Relaxed structures: Ga2Se3

One point defect at a time was put into Ga2Se3: Se vacancy (site 3 of 3); H interstitial. The perfect cell has 30 atoms. Its lattice was held, and the atoms relaxed.

A neutral Se vacancy (site 3 of 3) in Ga2Se3 (Cc), 30-atom cell, relaxed in PBE (GPAW):
29
Lattice="1.238 -5.993 6.4205 1.238 5.993 6.4205 -8.9798 0 6.4161" pbc="T T T"
Se 0.006 1.009 2.321
Se -1.05 -1.048 5.552
Se -0.964 2.9 5.683
Se -4.259 0.889 5.775
Ga -5.564 -1.103 6.402
Ga -1.911 -3.04 6.546
Se -2.01 1.173 8.726
Se -5.338 -0.889 8.848
Se 1.535 -0.921 8.78
Se 1.394 3.086 8.853
Se -1.815 5.256 8.913
Se -2.072 -2.816 9.011
Ga -6.615 1.303 9.129
Ga 0.35 -2.968 9.614
Ga 0.229 1.01 9.607
Ga -6.443 -2.959 9.673
Ga -3.311 -4.868 9.76
Ga -2.385 3.158 9.93
Se -6.448 4.866 11.746
Se -6.415 0.988 11.806
Se -6.655 -3.12 12.13
Se 0.355 0.833 12.114
Se -3.083 2.782 12.208
Se -3.391 -1.306 12.422
Ga -7.736 -0.966 12.665
Ga -7.512 2.979 12.754
Ga -1.062 -1.12 12.875
Ga -4.393 -3.313 13.439
Se -4.191 1.098 15.112

A neutral H interstitial in Ga2Se3 (Cc), 30-atom cell, relaxed in PBE (GPAW):
31
Lattice="1.238 -5.993 6.4205 1.238 5.993 6.4205 -8.9798 0 6.4161" pbc="T T T"
Se -0.024 0.959 2.356
Se -1.023 -0.972 5.573
Se -4.255 0.965 5.696
Se -1.009 2.919 5.78
Ga -5.633 -0.989 6.44
Ga 1.194 -1.01 6.432
Ga -2.024 -2.939 6.484
Se -2.083 1.034 8.808
Se 1.561 -1.015 8.907
Se -5.357 -0.898 8.908
Se -5.624 3.125 8.885
Se 1.3 3.107 8.938
Se -1.885 5.102 8.924
Se -2.109 -2.856 8.975
Ga -3.309 -4.946 9.637
Ga -6.507 -2.997 9.643
Ga -6.783 1.032 9.625
Ga 0.278 -3.036 9.682
Ga 0.266 0.972 9.68
Ga -3.236 3.136 9.713
H -2.563 0.243 10.011
Se -6.593 5 11.953
Se -6.606 -3.083 12.118
Se -3.194 -0.924 12.06
Se -6.428 0.953 12.105
Se 0.402 0.97 12.161
Se -3.18 2.924 12.208
Ga -4.225 -2.97 12.833
Ga -0.957 -0.988 12.884
Ga -7.578 3.027 12.869
Se -4.28 1.01 15.175
